Relaxed structures: Ir7Hg

Biaxial strain was applied to Ir7Hg in the (111) plane. Positive strain is tensile. The atoms and the rest of the lattice relaxed, so that the only stress is the imposed one.

Ir7Hg (Fm-3m), relaxed in vdW-DF-cx (Quantum ESPRESSO):
{"group": "Fm-3m", "cell": {"a": 7.77}, "sites": [["Hg", "4b", 0, 0, 0.5], ["Ir", "4a", 0, 0, 0], ["Ir", "24d", 0, 0.25, 0.25]]}

Ir7Hg (Fm-3m), relaxed in MS2 (VASP):
{"group": "Fm-3m", "cell": {"a": 7.757}, "sites": [["Hg", "4b", 0, 0, 0.5], ["Ir", "4a", 0, 0, 0], ["Ir", "24d", 0, 0.25, 0.25]]}

Ir7Hg (Fm-3m), -0.5% biaxial strain in the (111) plane, relaxed in r2SCAN (VASP):
{"group": "R-3m", "cell": {"a": 5.502, "c": 13.591}, "sites": [["Hg", "3b", 0, 0, 0.5], ["Ir", "3a", 0, 0, 0], ["Ir", "9d", 0, 0.5, 0.5], ["Ir", "9e", 0, 0.5, 0]]}

Ir7Hg (Fm-3m), -0.5% biaxial strain in the (111) plane, relaxed in PBEsol (VASP):
{"group": "R-3m", "cell": {"a": 5.471, "c": 13.516}, "sites": [["Hg", "3b", 0, 0, 0.5], ["Ir", "3a", 0, 0, 0], ["Ir", "9d", 0, 0.5, 0.5], ["Ir", "9e", 0, 0.5, 0]]}

Ir7Hg (Fm-3m), -0.5% biaxial strain in the (111) plane, relaxed in MS2 (VASP):
{"group": "R-3m", "cell": {"a": 5.458, "c": 13.481}, "sites": [["Hg", "3b", 0, 0, 0.5], ["Ir", "3a", 0, 0, 0], ["Ir", "9d", 0, 0.5, 0.5], ["Ir", "9e", 0, 0.5, 0]]}

Ir7Hg (Fm-3m), -1% biaxial strain in the (111) plane, relaxed in r2SCAN (VASP):
{"group": "R-3m", "cell": {"a": 5.474, "c": 13.638}, "sites": [["Hg", "3b", 0, 0, 0.5], ["Ir", "3a", 0, 0, 0], ["Ir", "9d", 0, 0.5, 0.5], ["Ir", "9e", 0, 0.5, 0]]}

Ir7Hg (Fm-3m), -1% biaxial strain in the (111) plane, relaxed in PBEsol (VASP):
{"group": "R-3m", "cell": {"a": 5.444, "c": 13.562}, "sites": [["Hg", "3b", 0, 0, 0.5], ["Ir", "3a", 0, 0, 0], ["Ir", "9d", 0, 0.5, 0.5], ["Ir", "9e", 0, 0.5, 0]]}

Ir7Hg (Fm-3m), -1% biaxial strain in the (111) plane, relaxed in MS2 (VASP):
{"group": "R-3m", "cell": {"a": 5.43, "c": 13.527}, "sites": [["Hg", "3b", 0, 0, 0.5], ["Ir", "3a", 0, 0, 0], ["Ir", "9d", 0, 0.5, 0.5], ["Ir", "9e", 0, 0.5, 0]]}

Ir7Hg (Fm-3m), -1.5% biaxial strain in the (111) plane, relaxed in r2SCAN (VASP):
{"group": "R-3m", "cell": {"a": 5.447, "c": 13.687}, "sites": [["Hg", "3b", 0, 0, 0.5], ["Ir", "3a", 0, 0, 0], ["Ir", "9d", 0, 0.5, 0.5], ["Ir", "9e", 0, 0.5, 0]]}

Ir7Hg (Fm-3m), -1.5% biaxial strain in the (111) plane, relaxed in PBEsol (VASP):
{"group": "R-3m", "cell": {"a": 5.416, "c": 13.61}, "sites": [["Hg", "3b", 0, 0, 0.5], ["Ir", "3a", 0, 0, 0], ["Ir", "9d", 0, 0.5, 0.5], ["Ir", "9e", 0, 0.5, 0]]}

Ir7Hg (Fm-3m), -1.5% biaxial strain in the (111) plane, relaxed in vdW-DF-cx (Quantum ESPRESSO):
{"group": "R-3m", "cell": {"a": 5.412, "c": 13.593}, "sites": [["Hg", "3b", 0, 0, 0.5], ["Ir", "3a", 0, 0, 0], ["Ir", "9d", 0, 0.5, 0.5], ["Ir", "9e", 0, 0.5, 0]]}

Ir7Hg (Fm-3m), -1.5% biaxial strain in the (111) plane, relaxed in MS2 (VASP):
{"group": "R-3m", "cell": {"a": 5.403, "c": 13.574}, "sites": [["Hg", "3b", 0, 0, 0.5], ["Ir", "3a", 0, 0, 0], ["Ir", "9d", 0, 0.5, 0.5], ["Ir", "9e", 0, 0.5, 0]]}

Ir7Hg (Fm-3m), -1.5% biaxial strain in the (111) plane, other dimensions held, relaxed in r2SCAN (VASP):
{"group": "R-3m", "cell": {"a": 5.447, "c": 13.544}, "sites": [["Hg", "3b", 0, 0, 0.5], ["Ir", "3a", 0, 0, 0], ["Ir", "9d", 0, 0.5, 0.5], ["Ir", "9e", 0, 0.5, 0]]}

Ir7Hg (Fm-3m), -1.5% biaxial strain in the (111) plane, other dimensions held, relaxed in PBEsol (VASP):
{"group": "R-3m", "cell": {"a": 5.416, "c": 13.47}, "sites": [["Hg", "3b", 0, 0, 0.5], ["Ir", "3a", 0, 0, 0], ["Ir", "9d", 0, 0.5, 0.5], ["Ir", "9e", 0, 0.5, 0]]}

Ir7Hg (Fm-3m), -1.5% biaxial strain in the (111) plane, other dimensions held, relaxed in MS2 (VASP):
{"group": "R-3m", "cell": {"a": 5.403, "c": 13.436}, "sites": [["Hg", "3b", 0, 0, 0.5], ["Ir", "3a", 0, 0, 0], ["Ir", "9d", 0, 0.5, 0.5], ["Ir", "9e", 0, 0.5, 0]]}
